Hexagonal GaVSe4 from first principles

The starting structure is that of WSe2 (P6_3/mmc), with W replaced by equal parts of Ga and V in one ordered arrangement.

How was it computed?
PBE+D3(BJ): plane-wave DFT (VASP), gave the structure
SCAN: meta-GGA DFT (VASP), at the PBE+D3(BJ) geometry
LDA: all-electron DFT (FLEUR), at the PBE+D3(BJ) geometry

Computing times, on virtual CPUs of a shared server
Method | k-points | One run
PBE+D3(BJ) (VASP) | 12×12×3 | not given
LDA (FLEUR) | 12×12×3 | 17 min on 4 CPUs
SCAN (VASP) | 12×12×3 | not given
One run is the wall time to compute the 6-atom cell from scratch, at fixed geometry with those k-points, plus any analysis of its bands, orbitals and charges, which differs between methods.

A machine-learned potential finds that this structure, once disturbed, distorts and gains at least 84 meV per atom. The density of states is a broadened average over interpolated bands, and can be 20% or more from the value at the Fermi level itself. Bulk GaVSe4 was computed with parallel spins. At its relaxed geometry under PBE+D3(BJ), the lower of two antiparallel starts ends within 15 meV per magnetic atom, so the true order is left open.

Where are the atoms?
data_GaVSe4
_symmetry_space_group_name_H-M 'P-6m2'
_symmetry_Int_Tables_number 187
_cell_length_a 3.398
_cell_length_b 3.398
_cell_length_c 12.152
_cell_angle_alpha 90
_cell_angle_beta 90
_cell_angle_gamma 120
loop_
_atom_site_label
_atom_site_fract_x
_atom_site_fract_y
_atom_site_fract_z
V1 0.6667 0.3333 0.5
Ga1 0.3333 0.6667 0
Se1 0.3333 0.6667 0.3716
Se2 0.6667 0.3333 0.1378

What does the calculation predict?
Formation energy (eV/atom): PBE+D3(BJ) gives −0.351
Spin moment per atom (μB): PBE+D3(BJ) gives 0.15, SCAN gives 0.16, LDA gives 0.11
Volume per atom (Å³): PBE+D3(BJ) gives 20.25
Density of states at E_F (states/eV per atom): PBE+D3(BJ) gives 0.58, SCAN gives 0.37, LDA gives 0.78

It has no band gap in PBE+D3(BJ), and the states at the Fermi level are mainly Se p and V d.